Crystal record: Cd4Mg2S3Se3 (P-3m1)

This crystal was modelled from Cd4Zn2S3Se3 (P-3m1; itself made from CdS by substitution) by replacing Zn by Mg.

r2SCAN: meta-GGA DFT (VASP), gave the structure
PBE: plane-wave DFT (VASP), relaxed for itself
MACE-MPA-0: machine-learned potential, relaxed for itself

Computing times, on virtual CPUs of a shared server
Method | k-points | One run
r2SCAN (VASP) | 9×9×2 | not given
r2SCAN (GPAW) | 9×9×2 | 3.4 min on 8 CPUs
PBE (VASP) | 9×9×2 | not given
MACE-MPA-0 | n/a | under 1 s on 1 CPU
One run is the wall time to compute the 12-atom cell from scratch, at fixed geometry with those k-points, plus any analysis of its bands, orbitals and charges, which differs between methods.

The density of states is a broadened average over interpolated bands, and can be 20% or more from the value at the Fermi level itself. The formation energy's elemental references include the S8 molecule.

Trigonal, P-3m1 (No. 164), with a = 3.879 Å, c = 19.133 Å
S 2d (2/3, 1/3, 0.3490), 1b (0, 0, 1/2)
Mg 2d (1/3, 2/3, 0.4239)
Se 2d (1/3, 2/3, 0.1774), 1a (0, 0, 0)
Cd 2c (0, 0, 0.2657), 2d (2/3, 1/3, 0.0886)

At 0 K, MACE-MPA-0 finds no imaginary vibration in a supercell of 48 atoms.

Property | r2SCAN | PBE | MACE-MPA-0
Band gap (eV) | 0.34 | 0.00 | n/a
Formation energy (eV/atom) | −0.970 | −0.766 | −0.772
Volume per atom (Å³) | 20.77 | 21.24 | 21.24
Bulk modulus (GPa) | n/a | n/a | 63
Density of states within 0.4 eV of E_F (states/eV per atom) | n/a | 0.08 | n/a

In r2SCAN the gap is indirect; the valence edge is mainly Se p; the conduction edge is mainly Cd s.